Cubic BaSrHgPb from first principles

BaSrHgPb was built from BaSrHgSn (F-43m) by replacing Sn by Pb.

Method
r2SCAN: meta-GGA DFT (VASP), gave the structure
PBEsol: plane-wave DFT (GPAW), relaxed for itself
PET-OMAD-S: machine-learned potential, relaxed for itself
sX-LDA: hybrid DFT (VASP), at the r2SCAN geometry

Computing times, on virtual CPUs of a shared Intel Xeon server
Method | k-points | One run
r2SCAN (VASP) | 8×8×8 | not given
PBEsol (GPAW) | 8×8×8 | 69 s on 2 CPUs
r2SCAN+rVV10 (VASP) | 8×8×8 | not given
HSE06 (VASP) | 5×5×5 | not given
sX-LDA (VASP) | 5×5×5 | not given
PET-OMAD-S | n/a | under 1 s on 1 CPU
One run is the wall time to compute the 4-atom cell from scratch, at fixed geometry with those k-points, plus any analysis of its bands, orbitals and charges, which differs between methods.

Spin-orbit coupling is left out of the properties listed below, though the crystal holds Hg and Pb. sX-LDA is the LDA with full exact exchange under Thomas-Fermi (exponential) screening. This is VASP's form of it, with one range for all crystals, so its errors needn't be those of other published forms. sX-LDA typically makes a semiconductor's gap 0.5 eV too narrow.

Properties
Band gap (eV): r2SCAN gives 0.18, PBEsol gives 0.00, sX-LDA gives 0.09
Formation energy (eV/atom): r2SCAN gives −0.735, PBEsol gives −0.633, PET-OMAD-S gives −0.608
Volume per atom (Å³): r2SCAN gives 35.74, PBEsol gives 34.29, PET-OMAD-S gives 34.14
Bulk modulus (GPa): r2SCAN gives 30, PBEsol gives 31, PET-OMAD-S gives 28
Shear modulus (GPa): r2SCAN gives 20, PBEsol gives 19, PET-OMAD-S gives 18
Debye temperature from elasticity (K): r2SCAN gives 165, PBEsol gives 159, PET-OMAD-S gives 155
Highest TO phonon at Γ (cm⁻¹): PBEsol gives 98, PET-OMAD-S gives 95

Stability
At 0 K, PBEsol finds no imaginary vibration at the zone centre.

Structure
Cubic, F-43m (No. 216), with a = 8.300 Å
Sr 4b (0, 0, 1/2)
Pb 4d (1/4, 1/4, 3/4)
Ba 4a (0, 0, 0)
Hg 4c (1/4, 1/4, 1/4)